Relaxed structures: HfSeTe

One point defect at a time was put into HfSeTe: Te vacancy; O interstitial. The perfect cell has 27 atoms. Its lattice was held, and the atoms relaxed.

A neutral Te vacancy in HfSeTe (P3m1), 27-atom cell, relaxed in PBE+D3(BJ) (VASP):
{"group": "R3m", "cell": {"a": 11.379, "c": 19.129}, "sites": [["Hf", "9b", 0.2095, 0.419, 0.0136], ["Hf", "9b", 0.2212, 0.1106, 0.6724], ["Hf", "9b", 0.2216, 0.1108, 0.0013], ["Se", "9b", 0.1048, 0.2096, 0.0891], ["Se", "9b", 0.1078, 0.2155, 0.4151], ["Se", "9b", 0.1093, 0.5546, 0.4176], ["Te", "3a", 0, 0, 0.5747], ["Te", "3a", 0, 0, 0.9047], ["Te", "18c", 0.0076, 0.3396, 0.9085]]}

A neutral O interstitial in HfSeTe (P3m1), 27-atom cell, relaxed in PBE+D3(BJ) (VASP):
28
Lattice="0 6.5698 6.3763 -5.6896 3.2849 -6.3763 -5.6896 -3.2849 6.3763" pbc="T T T"
Te -5.584 3.27 -1.606
Hf -7.488 2.175 0.161
Hf -5.679 5.481 0.218
Hf -3.617 2.074 0.308
O -1.65 1.238 0.416
Se -9.573 1.171 1.496
Se -5.746 1.056 1.692
Se -7.587 4.38 1.671
Se -3.72 4.365 1.675
Se -5.666 7.736 1.675
Se -2.456 0.772 2.474
Te -7.695 0.079 4.522
Te -3.695 0.056 4.611
Te -9.512 3.268 4.645
Te -5.657 3.304 4.634
Te -7.553 6.588 4.634
Te -3.797 6.567 4.696
Te -1.857 3.384 4.77
Hf -5.699 -1.1 6.217
Hf -7.581 2.175 6.461
Hf -3.757 2.283 6.537
Hf -9.493 5.487 6.461
Hf -5.726 5.454 6.519
Hf -1.909 5.685 6.685
Se -5.668 0.979 7.873
Se -7.621 4.36 7.995
Se -3.855 4.35 8.068
Te -5.676 3.151 10.898
